Computed properties of Ca3Zn2Cd2 (Immm)

Ca3Zn2Cd2 was derived from Ca3Zn4 (Immm) by replacing 50% of the Zn by Cd in an ordered pattern.

r2SCAN: meta-GGA DFT (our DFT code), gave the structure
HSE06: hybrid DFT (our DFT code), relaxed for itself
PBEsol: plane-wave DFT (our DFT code), relaxed for itself

Computing times, on virtual CPUs of a shared AMD EPYC server
Method | k-points | One run
r2SCAN (our DFT code) | 9×9×9 | 2.1 min on 1 CPU
PBEsol (our DFT code) | 9×9×9 | 81 s on 1 CPU
r2SCAN+D4 (VASP) | 9×9×9 | not given
HSE06 (our DFT code) | 7×7×7 | 76 s on 8 CPUs
One run is the wall time to compute the 7-atom cell from scratch, at fixed geometry with those k-points, plus any analysis of its bands, orbitals and charges, which differs between methods.

r2SCAN: This metal's shear constants change too much with the k-mesh or smearing to give. HSE06 tends to make a metal's bands too wide and its moments too large, so a GGA is often nearer to measurement. The density of states is a broadened average over interpolated bands, and can be 20% or more from the value at the Fermi level itself.

Formation energy (eV/atom): r2SCAN gives −0.300, HSE06 gives −0.262, PBEsol gives −0.273
Volume per atom (Å³): r2SCAN gives 26.15, HSE06 gives 27.07, PBEsol gives 25.12
Bulk modulus (GPa): r2SCAN gives 36, HSE06 gives 31, PBEsol gives 37
Density of states within 0.4 eV of E_F (states/eV per atom): r2SCAN gives 0.62, HSE06 gives 0.55, PBEsol gives 0.66
Shear modulus (GPa): HSE06 gives 16, PBEsol gives 18
Debye temperature from elasticity (K): HSE06 gives 215, PBEsol gives 229

It has no band gap in r2SCAN, and the states at the Fermi level are mainly Ca d, Cd p and Zn p. It has none in HSE06 either.

At 0 K, PBEsol finds no imaginary vibration at the zone centre, though the machine-learned potential PET-MAD-S 1.6 finds a vibration that is very soft or unstable.

Orthorhombic, Immm (No. 71), with a = 3.921 Å, b = 4.757 Å, c = 19.627 Å
Ca 2a (0, 0, 0), 4j (0, 1/2, 0.1872)
Zn 4i (0, 0, 0.4371)
Cd 4j (1/2, 0, 0.1364)